CuTl5 (P4/mmm)

This crystal was built from CuIn5 (P4/mmm) by replacing In by Tl.

We optimised the atoms and lattice with plane-wave r2SCAN in our DFT code, keeping the symmetry. We then ran the hybrid HSE06 (our DFT code) on the result. For comparison we relaxed it with PBEsol (our DFT code) and the machine-learned potential SevenNet-0.

Computing times, on virtual CPUs of a shared AMD EPYC server
Method | k-points | One run
r2SCAN (our DFT code) | 11×11×3 | 43 s on 1 CPU
r2SCAN (GPAW) | 11×11×3 | not given
PBEsol (our DFT code) | 11×11×3 | 21 s on 1 CPU
r2SCAN+SOC (our DFT code) | 11×11×3 | 32 s on 2 CPUs
HSE06 (our DFT code) | 9×9×3 | 24 s on 6 CPUs
SevenNet-0 | n/a | under 1 s on 1 CPU
One run is the wall time to compute the 6-atom cell from scratch, at fixed geometry with those k-points, plus any analysis of its bands, orbitals and charges, which differs between methods.

A machine-learned potential finds that this structure, once disturbed, distorts and gains at least 26 meV per atom. HSE06 tends to make a metal's bands too wide and its moments too large, so a GGA is often nearer to measurement. The density of states is a broadened average over interpolated bands, and can be 20% or more from the value at the Fermi level itself.

The crystal is tetragonal (P4/mmm). Its primitive cell in JSON:
{"lattice_angstrom": [[0.0, 0.0, 3.3637], [-3.3637, 0.0, 0.0], [0.0, -13.9651, 0.0]], "species": ["Cu", "Tl", "Tl", "Tl", "Tl", "Tl"], "fractional": [[0.0, 0.0, 0.0], [0.5, 0.5, 0.5], [0.0, 0.0, 0.311], [0.0, 0.0, 0.689], [0.5, 0.5, 0.1213], [0.5, 0.5, 0.8787]]}

Property | Method and value
Formation energy (eV/atom) | r2SCAN gives 0.137, PBEsol gives 0.126, SevenNet-0 gives 0.109
Volume per atom (Å³) | r2SCAN gives 26.33, PBEsol gives 25.05, SevenNet-0 gives 27.45
Bulk modulus (GPa) | PBEsol gives 42, SevenNet-0 gives 30
Density of states at E_F (states/eV per atom) | r2SCAN gives 0.50, HSE06 gives 0.39, PBEsol gives 0.49
Highest phonon at Γ (cm⁻¹) | PBEsol gives 95, SevenNet-0 gives 61

It has no band gap in r2SCAN. It has none in HSE06 either.

At 0 K, PBEsol finds no imaginary vibration at the zone centre, though SevenNet-0 finds it unstable, with imaginary vibration in a supercell of 24 atoms (down to 41i cm⁻¹). In r2SCAN it is unstable against its elements.